Computed properties of Zn3Sn2Se2Te3 (C2/m)

Zn3Sn2Se2Te3 was derived from Pb3Sn2Se2Te3 (C2/m; itself made from PbTe by substitution) by replacing Pb by Zn.

We optimised the atoms and lattice with plane-wave PBEsol in our DFT code, keeping the symmetry. For comparison we relaxed it with the machine-learned potential PET-OMat-S and the hybrid HISS (our DFT code).

Computing times, on virtual CPUs of a shared AMD EPYC server
Method | k-points | One run
PBEsol (our DFT code) | 7×7×7 | 2.5 min on 1 CPU
HISS (our DFT code) | 7×7×7 | 79 s on 16 CPUs
HSE06 (VASP) | 4×4×4 | not given
PET-OMat-S | n/a | under 1 s on 1 CPU
One run is the wall time to compute the 10-atom cell from scratch, at fixed geometry with those k-points, plus any analysis of its bands, orbitals and charges, which differs between methods.

A machine-learned potential finds that this structure, once disturbed, distorts and gains at least 82 meV per atom. HISS is a doubly range-separated hybrid on PBE, with exact exchange only at middle range. The density of states is a broadened average over interpolated bands, and can be 20% or more from the value at the Fermi level itself.

data_Zn3Sn2Se2Te3
_symmetry_space_group_name_H-M 'C2/m'
_symmetry_Int_Tables_number 12
_cell_length_a 13.538
_cell_length_b 4.117
_cell_length_c 10.192
_cell_angle_alpha 90
_cell_angle_beta 121.54
_cell_angle_gamma 90
loop_
_atom_site_label
_atom_site_fract_x
_atom_site_fract_y
_atom_site_fract_z
Se1 0.3908 0 0.0951
Sn1 0.6001 0 0.3812
Te1 0 0 0.5
Te2 0.2008 0 0.2592
Zn1 0.8145 0 0.1777
Zn2 0 0 0

At 0 K, PBEsol finds it unstable, with imaginary vibration at the zone centre (down to 78i cm⁻¹).

Formation energy (eV/atom): PBEsol gives −0.262, PET-OMat-S gives −0.286
Volume per atom (Å³): PBEsol gives 24.21, PET-OMat-S gives 26.33, HISS gives 26.45
Bulk modulus (GPa): PBEsol gives 46
Density of states at E_F (states/eV per atom): PBEsol gives 0.23
Shear modulus (GPa): PBEsol gives 20
Debye temperature from elasticity (K): PBEsol gives 201

It has no band gap in PBEsol. r2SCAN in our DFT code has no result, as its relaxation didn't settle in 14 steps. The hybrid HSE06 in our DFT code has no result, as its relaxation didn't settle in 14 steps.